Relaxed structures: Pd8GaGe2

Films of Pd8GaGe2 with (001) faces were cut to different thicknesses. Each has the bulk's composition, and bare surfaces. Indices refer to the conventional cell of the ordered crystal (Immm). The in-plane lattice was held at the bulk's, and all atoms relaxed.

The (001) surface of Pd8GaGe2 (Immm), 5.8 Å film, relaxed in r2SCAN:
11
Lattice="7.0682 0 0 0 4.0131 0 0 0 17.3193" pbc="T T F"
Ge 0 2.007 6.608
Pd 1.471 0 6.808
Pd 5.598 0 6.808
Pd 3.534 2.007 6.986
Ga 3.534 0 8.66
Pd 1.401 2.007 8.66
Pd 5.668 2.007 8.66
Pd 3.534 2.007 10.334
Pd 1.471 0 10.511
Pd 5.598 0 10.511
Ge 0 2.007 10.711

The (001) surface of Pd8GaGe2 (Immm), 5.8 Å film, relaxed in PBEsol:
11
Lattice="7.0121 0 0 0 3.9948 0 0 0 17.3193" pbc="T T F"
Ge 0 1.997 6.607
Pd 1.467 0 6.831
Pd 5.545 0 6.831
Pd 3.506 1.997 6.996
Ga 3.506 0 8.66
Pd 1.387 1.997 8.66
Pd 5.625 1.997 8.66
Pd 3.506 1.997 10.323
Pd 1.467 0 10.488
Pd 5.545 0 10.488
Ge 0 1.997 10.712

The (001) surface of Pd8GaGe2 (Immm), 11.6 Å film, relaxed in r2SCAN:
22
Lattice="7.0682 0 0 0 4.0131 0 0 0 23.1061" pbc="T T F"
Ge 0 2.007 6.606
Pd 1.474 0 6.772
Pd 5.595 0 6.772
Pd 3.534 2.007 6.989
Ga 3.534 0 8.523
Pd 1.381 2.007 8.663
Pd 5.687 2.007 8.663
Pd 3.534 2.007 10.293
Pd 1.61 0 10.536
Pd 5.459 0 10.536
Ge 0 2.007 10.802
Ge 3.534 0 12.304
Pd 1.924 2.007 12.57
Pd 5.144 2.007 12.57
Pd 0 0 12.813
Pd 2.153 0 14.443
Pd 4.915 0 14.443
Ga 0 2.007 14.583
Pd 0 0 16.117
Pd 2.06 2.007 16.334
Pd 5.008 2.007 16.334
Ge 3.534 0 16.5

The (001) surface of Pd8GaGe2 (Immm), 11.6 Å film, relaxed in PBEsol:
22
Lattice="7.0121 0 0 0 3.9948 0 0 0 23.1061" pbc="T T F"
Ge 0 1.997 6.625
Pd 1.467 0 6.817
Pd 5.545 0 6.817
Pd 3.506 1.997 7.023
Ga 3.506 0 8.56
Pd 1.369 1.997 8.685
Pd 5.643 1.997 8.685
Pd 3.506 1.997 10.312
Pd 1.595 0 10.539
Pd 5.417 0 10.539
Ge 0 1.997 10.818
Ge 3.506 0 12.288
Pd 1.911 1.997 12.568
Pd 5.101 1.997 12.568
Pd 0 0 12.794
Pd 2.137 0 14.421
Pd 4.875 0 14.421
Ga 0 1.997 14.546
Pd 0 0 16.083
Pd 2.039 1.997 16.289
Pd 4.973 1.997 16.289
Ge 3.506 0 16.481

The (001) surface of Pd8GaGe2 (Immm), 17.4 Å film, relaxed in r2SCAN:
33
Lattice="7.0682 0 0 0 4.0131 0 0 0 28.8928" pbc="T T F"
Ge 0 2.007 6.581
Pd 1.47 0 6.758
Pd 5.598 0 6.758
Pd 3.534 2.007 6.956
Ga 3.534 0 8.501
Pd 1.378 2.007 8.643
Pd 5.69 2.007 8.643
Pd 3.534 2.007 10.251
Pd 1.596 0 10.531
Pd 5.473 0 10.531
Ge 0 2.007 10.774
Ge 3.534 0 12.277
Pd 1.948 2.007 12.546
Pd 5.121 2.007 12.546
Pd 0 0 12.833
Pd 2.187 0 14.446
Pd 4.881 0 14.446
Ga 0 2.007 14.446
Pd 0 0 16.06
Pd 1.948 2.007 16.347
Pd 5.121 2.007 16.347
Ge 3.534 0 16.616
Ge 0 2.007 18.119
Pd 1.596 0 18.362
Pd 5.473 0 18.362
Pd 3.534 2.007 18.641
Pd 1.378 2.007 20.25
Pd 5.69 2.007 20.25
Ga 3.534 0 20.392
Pd 3.534 2.007 21.937
Pd 1.47 0 22.135
Pd 5.598 0 22.135
Ge 0 2.007 22.312

The (001) surface of Pd8GaGe2 (Immm), 17.4 Å film, relaxed in PBEsol:
33
Lattice="7.0121 0 0 0 3.9948 0 0 0 28.8928" pbc="T T F"
Ge 0 1.997 6.621
Pd 1.464 0 6.823
Pd 5.548 0 6.823
Pd 3.506 1.997 7.013
Ga 3.506 0 8.557
Pd 1.366 1.997 8.686
Pd 5.646 1.997 8.686
Pd 3.506 1.997 10.292
Pd 1.583 0 10.555
Pd 5.429 0 10.555
Ge 0 1.997 10.811
Ge 3.506 0 12.286
Pd 1.933 1.997 12.566
Pd 5.079 1.997 12.566
Pd 0 0 12.83
Pd 2.166 0 14.446
Pd 4.846 0 14.446
Ga 0 1.997 14.446
Pd 0 0 16.062
Pd 1.933 1.997 16.327
Pd 5.079 1.997 16.327
Ge 3.506 0 16.607
Ge 0 1.997 18.081
Pd 1.583 0 18.338
Pd 5.429 0 18.338
Pd 3.506 1.997 18.6
Pd 1.366 1.997 20.207
Pd 5.646 1.997 20.207
Ga 3.506 0 20.336
Pd 3.506 1.997 21.88
Pd 1.464 0 22.07
Pd 5.548 0 22.07
Ge 0 1.997 22.272
